Relaxed structures: N

Hydrostatic pressure was applied to N. The atoms and the lattice relaxed at each pressure.

N (Immm), relaxed in rev-vdW-DF2 (Quantum ESPRESSO) (doubtful: two programs disagree under rev-vdW-DF2):
{"group": "Immm", "cell": {"a": 3.75, "b": 4.745, "c": 4.906}, "sites": [["N", "4i", 0, 0, 0.1126]]}

N (Immm), at 1.5 GPa, relaxed in rev-vdW-DF2 (Quantum ESPRESSO) (doubtful: two programs disagree under rev-vdW-DF2):
{"group": "Immm", "cell": {"a": 3.399, "b": 4.461, "c": 4.487}, "sites": [["N", "4g", 0, 0.1238, 0]]}

N (Immm), at 3 GPa, relaxed in rev-vdW-DF2 (Quantum ESPRESSO) (doubtful: two programs disagree under rev-vdW-DF2):
{"group": "Immm", "cell": {"a": 3.267, "b": 4.314, "c": 4.336}, "sites": [["N", "4g", 0, 0.1279, 0]]}

N (Immm), at 6 GPa, relaxed in HSE06+D3 (VASP) (doubtful: two programs disagree under rev-vdW-DF2):
{"group": "Immm", "cell": {"a": 3.165, "b": 4.15, "c": 4.209}, "sites": [["N", "4g", 0, 0.1326, 0]]}

N (Immm), at 6 GPa, relaxed in rev-vdW-DF2 (Quantum ESPRESSO) (doubtful: two programs disagree under rev-vdW-DF2):
{"group": "Immm", "cell": {"a": 3.122, "b": 4.147, "c": 4.153}, "sites": [["N", "4i", 0, 0, 0.1328]]}

N (Immm), at 6 GPa, relaxed in LDA (SIESTA) (doubtful: it relaxed to a cell whose proportions differ from the given one's by over 8%):
{"group": "Immm", "cell": {"a": 3.048, "b": 3.804, "c": 4.104}, "sites": [["N", "4i", 0, 0, 0.1371]]}
